Relaxed structures: TiTaNb5Ru7

A uniaxial stress strained TiTaNb5Ru7 along [100]. Positive strain is tensile. Indices refer to the conventional cell of the ordered crystal (Amm2). The atoms and the rest of the lattice relaxed, so that the only stress is the imposed one.

TiTaNb5Ru7 (Amm2), -2% uniaxial strain along [100], relaxed in PBE:
{"group": "Amm2", "cell": {"a": 3.018, "b": 4.489, "c": 32.496}, "sites": [["Nb", "2a", 0, 0, 0.2811], ["Nb", "2a", 0, 0, 0.4327], ["Nb", "2a", 0, 0, 0.7155], ["Nb", "2a", 0, 0, 0.8567], ["Nb", "2a", 0, 0, 0.9978], ["Ru", "2b", 0.5, 0, 0.074], ["Ru", "2b", 0.5, 0, 0.2061], ["Ru", "2b", 0.5, 0, 0.3566], ["Ru", "2b", 0.5, 0, 0.5082], ["Ru", "2b", 0.5, 0, 0.642], ["Ru", "2b", 0.5, 0, 0.7906], ["Ru", "2b", 0.5, 0, 0.9223], ["Ta", "2a", 0, 0, 0.5739], ["Ti", "2a", 0, 0, 0.1426]]}

TiTaNb5Ru7 (Amm2), -1% uniaxial strain along [100], relaxed in PBE:
{"group": "Amm2", "cell": {"a": 3.048, "b": 4.472, "c": 32.415}, "sites": [["Nb", "2a", 0, 0, 0.2811], ["Nb", "2a", 0, 0, 0.4327], ["Nb", "2a", 0, 0, 0.7155], ["Nb", "2a", 0, 0, 0.8567], ["Nb", "2a", 0, 0, 0.9977], ["Ru", "2b", 0.5, 0, 0.074], ["Ru", "2b", 0.5, 0, 0.2062], ["Ru", "2b", 0.5, 0, 0.3566], ["Ru", "2b", 0.5, 0, 0.5082], ["Ru", "2b", 0.5, 0, 0.6419], ["Ru", "2b", 0.5, 0, 0.7907], ["Ru", "2b", 0.5, 0, 0.9223], ["Ta", "2a", 0, 0, 0.5739], ["Ti", "2a", 0, 0, 0.1427]]}

TiTaNb5Ru7 (Amm2), +1% uniaxial strain along [100], relaxed in PBE:
{"group": "Amm2", "cell": {"a": 3.11, "b": 4.442, "c": 32.226}, "sites": [["Nb", "2a", 0, 0, 0.2811], ["Nb", "2a", 0, 0, 0.4327], ["Nb", "2a", 0, 0, 0.7155], ["Nb", "2a", 0, 0, 0.8567], ["Nb", "2a", 0, 0, 0.9976], ["Ru", "2b", 0.5, 0, 0.074], ["Ru", "2b", 0.5, 0, 0.2064], ["Ru", "2b", 0.5, 0, 0.3565], ["Ru", "2b", 0.5, 0, 0.5081], ["Ru", "2b", 0.5, 0, 0.6417], ["Ru", "2b", 0.5, 0, 0.7907], ["Ru", "2b", 0.5, 0, 0.9223], ["Ta", "2a", 0, 0, 0.5737], ["Ti", "2a", 0, 0, 0.1429]]}

TiTaNb5Ru7 (Amm2), +2% uniaxial strain along [100], relaxed in PBE:
{"group": "Amm2", "cell": {"a": 3.141, "b": 4.427, "c": 32.109}, "sites": [["Nb", "2a", 0, 0, 0.2812], ["Nb", "2a", 0, 0, 0.4327], ["Nb", "2a", 0, 0, 0.7154], ["Nb", "2a", 0, 0, 0.8568], ["Nb", "2a", 0, 0, 0.9976], ["Ru", "2b", 0.5, 0, 0.074], ["Ru", "2b", 0.5, 0, 0.2066], ["Ru", "2b", 0.5, 0, 0.3566], ["Ru", "2b", 0.5, 0, 0.5079], ["Ru", "2b", 0.5, 0, 0.6416], ["Ru", "2b", 0.5, 0, 0.7907], ["Ru", "2b", 0.5, 0, 0.9224], ["Ta", "2a", 0, 0, 0.5735], ["Ti", "2a", 0, 0, 0.143]]}

TiTaNb5Ru7 (Amm2), +2% uniaxial strain along [100], other dimensions held, relaxed in PBE:
{"group": "Amm2", "cell": {"a": 3.141, "b": 4.457, "c": 32.325}, "sites": [["Nb", "2a", 0, 0, 0.2812], ["Nb", "2a", 0, 0, 0.4327], ["Nb", "2a", 0, 0, 0.7154], ["Nb", "2a", 0, 0, 0.8568], ["Nb", "2a", 0, 0, 0.9977], ["Ru", "2b", 0.5, 0, 0.074], ["Ru", "2b", 0.5, 0, 0.2065], ["Ru", "2b", 0.5, 0, 0.3565], ["Ru", "2b", 0.5, 0, 0.5082], ["Ru", "2b", 0.5, 0, 0.6415], ["Ru", "2b", 0.5, 0, 0.7909], ["Ru", "2b", 0.5, 0, 0.9223], ["Ta", "2a", 0, 0, 0.5736], ["Ti", "2a", 0, 0, 0.1429]]}
